Trigonal FeMo3Al2 from first principles

FeMo3Al2 was derived from Fe2Al (P-3m1) by replacing 75% of the Fe by Mo in an ordered pattern.

The geometry is from r2SCAN (our DFT code, 500 eV cutoff) under symmetry constraints. Values from PBEsol (our DFT code) and the machine-learned potential MACE-MPA-0 follow a separate relaxation.

Computing times, on virtual CPUs of a shared AMD EPYC server
Method | k-points | One run
r2SCAN (our DFT code) | 10×10×7 | 87 s on 1 CPU
PBEsol (our DFT code) | 10×10×7 | 57 s on 1 CPU
LAK (VASP) | 10×10×7 | not given
MACE-MPA-0 | n/a | under 1 s on 1 CPU
PBEsol+DMFT (w2dynamics) | 12×12×8 | not given
One run is the wall time to compute the 6-atom cell from scratch, at fixed geometry with those k-points, plus any analysis of its bands, orbitals and charges, which differs between methods. DMFT's k-points and times are for primitive cells, which can have fewer atoms, and one run covers its bands and all the iterations of its loop.

r2SCAN tends to overstate a metal's moments. Bulk FeMo3Al2 was computed with parallel spins. At its relaxed geometry under PBEsol, the lower of two antiparallel starts ends about 30 meV per magnetic atom lower, so the moment, gap and stability given are not the ground state's. That test may not hold for r2SCAN, which finds much larger moments.

The crystal is trigonal, P3m1 (No. 156), with a = 4.340 Å, c = 5.403 Å. Its sites are Al 1a (0, 0, 0.989), 1a (0, 0, 0.487); Mo 1b (1/3, 2/3, 0.193), 1b (1/3, 2/3, 0.691), 1c (2/3, 1/3, 0.818); Fe 1c (2/3, 1/3, 0.322).

At 0 K, r2SCAN finds no imaginary vibration at the zone centre. Its r2SCAN energy of mixing from Fe2Al and Mo2Al in the P-3m1 structure is +108 meV/atom.

Property | Method and value
Formation energy (eV/atom) | r2SCAN gives −0.092, PBEsol gives −0.079, MACE-MPA-0 gives −0.098
Spin moment per atom (μB) | r2SCAN gives 0.35, PBEsol gives 0.27
Volume per atom (Å³) | r2SCAN gives 14.69, PBEsol gives 14.27, MACE-MPA-0 gives 14.44
Bulk modulus (GPa) | PBEsol gives 198, MACE-MPA-0 gives 172

It has no band gap in r2SCAN, and the states at the Fermi level are mainly Mo d and Fe d. The force field EAM disagrees on the bulk modulus, giving 121 GPa. The hybrid HSE06 in our DFT code has no result, as its electronic state failed the program's own checks. Dynamical mean-field theory (PBEsol+DMFT in w2dynamics; U = 6.6 eV and J = 0.82 eV on Fe d; U = 3.2 eV and J = 0.53 eV on Mo d) describes the paramagnet at 600 K. Such results depend on U and J. The paramagnet is a bad metal, in which d electrons of Fe scatter too strongly to form quasiparticles, so it has no mass enhancement. It has unscreened d moments of up to 1.6 μB.